TiAlMo2 (Fm-3m)

TiAlMo2 was derived from TiTaMo2 (Fm-3m; itself made from TiWMo2 by substitution) by replacing Ta by Al.

We optimised the atoms and lattice with plane-wave PBE in VASP, keeping the symmetry. For comparison we relaxed it with the machine-learned potential PET-OMat-S.

Computing times, on virtual CPUs of a shared Intel Xeon (Granite Rapids) server
Method | k-points | One run
PBE (VASP) | 9×9×9 | not given
r2SCAN+SOC (our DFT code) | 9×9×9 | 2 min on 1 CPU
PET-OMat-S | n/a | under 1 s on 1 CPU
One run is the wall time to compute the 4-atom cell from scratch, at fixed geometry with those k-points, plus any analysis of its bands, orbitals and charges, which differs between methods.

A machine-learned potential finds that this structure, once disturbed, distorts and gains at least 129 meV per atom. The density of states is a broadened average over interpolated bands, and can be 20% or more from the value at the Fermi level itself. The Fermi velocity is from interpolated bands, which at times puts it 10 to 20% too low.

The crystal is cubic (Fm-3m). Its primitive cell in JSON:
{"lattice_angstrom": [[0.0, 3.1452, 3.1452], [3.1452, 0.0, 3.1452], [3.1452, 3.1452, 0.0]], "species": ["Ti", "Mo", "Mo", "Al"], "fractional": [[0.5, 0.5, 0.5], [0.25, 0.25, 0.25], [0.75, 0.75, 0.75], [0.0, 0.0, 0.0]]}

Property | PBE | PET-OMat-S
Formation energy (eV/atom) | 0.013 | 0.008
Volume per atom (Å³) | 15.56 | 15.56
Density of states at E_F (states/eV per atom) | 1.61 | n/a
Highest phonon at Γ (cm⁻¹) | 317 | 316
Mean Fermi velocity (10⁵ m/s) | 2.8 | n/a

It has no band gap in PBE, and the states at the Fermi level are mainly Mo d and Ti d.

At 0 K, PBE finds it unstable against strain, though r2SCAN+SOC in our DFT code finds no imaginary vibration at the zone centre.